RbTaO3 (R-3)

RbTaO3 was modelled from KNbO3 (R-3) by replacing Nb by Ta, then replacing K by Rb.

We optimised the atoms and lattice with plane-wave HSE06 in our DFT code, keeping the symmetry. We then ran revTPSS (VASP) on the result. For comparison we relaxed it with r2SCAN (our DFT code) and the machine-learned potential MACE-MPA-0.

Computing times, on virtual CPUs of a shared AMD EPYC server
Method | k-points | One run
HSE06 (our DFT code) | 5×5×5 | 56 s on 2 CPUs
r2SCAN (our DFT code) | 5×5×5 | 32 s on 1 CPU
revTPSS (VASP) | 5×5×5 | not given
TASK (VASP) | 5×5×5 | not given
DD-RSH-CAM (our DFT code) | 3×3×3 | 40 s on 1 CPU
HSE06+BSE (VASP) | 5×5×5 | not given
MACE-MPA-0 | n/a | under 1 s on 1 CPU
One run is the wall time to compute the 10-atom cell from scratch, at fixed geometry with those k-points, plus any analysis of its bands, orbitals and charges, which differs between methods. One run of DD-RSH-CAM (our DFT code) leaves out the run for its permittivity. The time of a method with +BSE in its name includes its semilocal bands and screening, but not the run whose gap it borrows.

Trigonal, R-3 (No. 148, hexagonal axes), with a = 5.474 Å, c = 19.037 Å
O 18f (0.5698, 0.0045, 0.0608)
Rb 6c (0, 0, 0.1352)
Ta 6c (0, 0, 0.3394)

Ta has 6 O at 1.95 to 2.05 Å.

Band gap (eV): HSE06 gives 6.07, r2SCAN gives 4.95, revTPSS gives 4.57
Formation energy (eV/atom): HSE06 gives −2.692, r2SCAN gives −2.850, MACE-MPA-0 gives −2.765
Volume per atom (Å³): HSE06 gives 16.46, r2SCAN gives 16.32, MACE-MPA-0 gives 17.01
Bulk modulus (GPa): MACE-MPA-0 gives 61
Harmonic-mean electron mass (m_e): r2SCAN gives 1.637, revTPSS gives 4.877
Harmonic-mean hole mass (m_e): r2SCAN gives 1.75, revTPSS gives 1.71
Shear modulus (GPa): MACE-MPA-0 gives 30
Debye temperature from elasticity (K): MACE-MPA-0 gives 286

In HSE06 the gap is direct. In VASP, PBEsol gives a harmonic-mean electron mass of 1.663 m_e (while in our DFT code it gives 1.473 m_e). The hybrid DD-RSH-CAM in our DFT code disagrees on the band gap, giving 7.94 eV. Excitons were added by the Bethe-Salpeter equation (HSE06+BSE, in VASP), on PBEsol bands moved rigidly to the gap of HSE06. In tests, such excitons' binding energies lay up to 35% above those of published calculations. The ions are held still. In a polar crystal their screening weakens the real binding, at times severalfold if it is well under 1 eV. The equation's k-mesh and limited bands can put its refractive index 5% off, or 10% near the absorption edge. HSE06's gap is often 1 to 3 eV too narrow in a wide-gap crystal, and about 1 eV in a thin film, which puts the excitons too low by as much, and an index up to 15% too high. In HSE06+BSE, the lowest direct exciton's binding energy is 1.38 eV, the lowest bright exciton's energy is 4.74 eV and the mean refractive index at 589 nm is 1.97. The binding energy counts from the smallest direct gap, and that exciton is dark or weak.

A sample of this composition has been made, with a cell that fits Pm-3m (Murase et al., 2025).

At 0 K, HSE06 finds no imaginary vibration at the zone centre.